Relaxed structures: AsSe2

In AsSe2, one Se atom in 24 (next to 1 Se) was replaced by Te or Bi. All runs used one cell of 36 atoms, in which the atoms and the lattice relaxed.

AsSe2 (C2/m), relaxed in rVV10:
{"group": "C2/m", "cell": {"a": 15.117, "b": 3.94, "c": 5.706, "beta": 110.26}, "sites": [["As", "4i", 0.1585, 0, 0.2608], ["Se", "4i", 0.0264, 0.5, 0.2273], ["Se", "4i", 0.2059, 0, 0.7143]]}

Bi substituting for Se (next to 1 Se) in AsSe2 (C2/m), 1 in 24, relaxed in r2SCAN+D3(BJ):
36
Lattice="-7.5923 -5.7828 0.4955 7.5923 -5.7828 -0.4955 -3.6591 0 10.8356" pbc="T T T"
As 2.256 -7.691 0.052
As 2.256 -3.875 0.052
As -5.222 -5.783 0.651
Se -0.72 -9.525 0.916
Se -0.72 -2.041 0.916
Bi -0.689 -5.783 1.329
Se 3.93 -5.783 1.252
Se -3.733 -7.7 1.769
Se -3.733 -3.865 1.769
Se 1.848 -7.705 3.638
Se 1.848 -3.861 3.638
Se -5.754 -5.783 4.137
Se -1.059 -9.641 4.499
Se -1.059 -1.925 4.499
Se -1.103 -5.783 4.571
As 3.47 -5.783 4.731
As -4.118 -7.694 5.254
As -4.118 -3.872 5.254
As 0.518 -7.739 5.613
As 0.518 -3.827 5.613
As -7.114 -5.783 6.086
Se -2.559 -9.63 6.335
Se -2.559 -1.935 6.335
Se -2.618 -5.783 6.394
Se 2.133 -5.783 6.697
Se -5.48 -7.72 7.204
Se -5.48 -3.845 7.204
Se -0.008 -7.629 8.972
Se -0.008 -3.937 8.972
Se -7.604 -5.783 9.519
Se -2.956 -9.541 9.864
Se -2.937 -5.783 9.888
Se -2.956 -2.025 9.864
As 1.441 -5.783 10.038
As -5.888 -7.67 10.757
As -5.888 -3.896 10.757

Bi substituting for Se (next to 1 Se) in AsSe2 (C2/m), 1 in 24, relaxed in rVV10:
36
Lattice="-7.8731 -5.939 0.7418 7.8731 -5.939 -0.7418 -4.1588 0 10.6407" pbc="T T T"
As 2.416 -7.901 -0.006
As 2.416 -3.977 -0.006
As -5.462 -5.939 0.773
Se -0.784 -9.908 0.893
Se -0.784 -1.97 0.893
Se 4.079 -5.939 1.117
Bi -0.768 -5.939 1.383
Se -3.81 -7.992 1.955
Se -3.81 -3.886 1.955
Se 1.694 -7.927 3.345
Se 1.694 -3.951 3.345
Se -6.182 -5.939 4.132
Se -1.259 -9.931 4.383
As 3.401 -5.939 4.432
Se -1.259 -1.947 4.383
Se -1.336 -5.939 4.524
As -4.492 -7.876 5.25
As -4.492 -4.002 5.25
As 0.439 -7.95 5.444
As 0.439 -3.928 5.444
As -7.555 -5.939 6.147
Se -2.838 -9.913 6.234
Se -2.838 -1.965 6.234
Se -2.926 -5.939 6.366
Se 2.081 -5.939 6.485
Se -5.811 -7.963 7.296
Se -5.811 -3.915 7.296
Se -0.457 -7.855 8.584
Se -0.457 -4.023 8.584
Se -8.249 -5.939 9.432
As 1.138 -5.939 9.648
Se -3.394 -9.919 9.655
Se -3.439 -5.939 9.73
Se -3.394 -1.959 9.655
As -6.524 -7.907 10.648
As -6.524 -3.971 10.648
